MgTiIrTl (F-43m)

MgTiIrTl was derived from MgTiIrAl (F-43m) by replacing Al by Tl.

Method
We optimised the atoms and lattice with plane-wave r2SCAN in VASP, keeping the symmetry. We then ran the hybrid HSE06 (VASP) on the result. For comparison we relaxed it with PBEsol (VASP) and the machine-learned potential PET-OMAD-S.

Computing times, on virtual CPUs of a shared Intel Xeon server
Method | k-points | One run
r2SCAN (VASP) | 8×8×8 | not given
PBEsol (VASP) | 8×8×8 | not given
MS2 (GPAW) | 8×8×8 | 98 s on 2 CPUs
SCAN+rVV10 (VASP) | 8×8×8 | not given
B3LYP (VASP) | 5×5×5 | not given
HSE06 (VASP) | 5×5×5 | not given
PET-OMAD-S | n/a | under 1 s on 1 CPU
PBEsol+DMFT (w2dynamics) | 16×16×16 | not given
One run is the wall time to compute the 4-atom cell from scratch, at fixed geometry with those k-points, plus any analysis of its bands, orbitals and charges, which differs between methods. DMFT's k-points and times are for primitive cells, which can have fewer atoms, and one run covers its bands and all the iterations of its loop.

A machine-learned potential finds that this structure, once disturbed, distorts and gains at least 7 meV per atom. Spin-orbit coupling is left out of the properties listed below, though the crystal holds Ir and Tl.

Structure
The crystal is cubic (F-43m). Its primitive cell in extended XYZ format, in Å:
4
Lattice="0 3.2397 3.2397 3.2397 0 3.2397 3.2397 3.2397 0" pbc="T T T"
Mg 0 0 0
Tl 1.62 1.62 1.62
Ti 4.86 4.86 4.86
Ir 3.24 3.24 3.24

Properties
Band gap (eV): r2SCAN gives 0.86, HSE06 gives 1.07, PBEsol gives 0.77
Formation energy (eV/atom): r2SCAN gives −0.225, PBEsol gives −0.185, PET-OMAD-S gives −0.153
Volume per atom (Å³): r2SCAN gives 17.00, PBEsol gives 16.74, PET-OMAD-S gives 16.78
Bulk modulus (GPa): PBEsol gives 143, PET-OMAD-S gives 142
Harmonic-mean electron mass (m_e): r2SCAN gives 2.024, PBEsol gives 2.047
Harmonic-mean hole mass (m_e): r2SCAN gives 0.59, PBEsol gives 0.63

In r2SCAN the gap is indirect; the valence edge is mainly Ti d and Ir d; the conduction edge is mainly Ir d and Ti d. The hybrid B3LYP in the program VASP disagrees on the band gap, giving 1.46 eV. Dynamical mean-field theory (PBEsol+DMFT in w2dynamics; U = 3.7 eV and J = 0.57 eV on Ti d) describes the paramagnet at 600 K. Such results depend on U and J, and a gap is typically 0.6 eV off. The paramagnet is an insulator, whose states are 55% Ti d just below the gap and 69% just above. It has a gap of about 0.7 eV and no large unscreened d moment.

Stability
At 0 K, PBEsol finds no imaginary vibration at the zone centre, though PET-OMAD-S finds it unstable, with imaginary vibration in a supercell of 32 atoms (down to 27i cm⁻¹).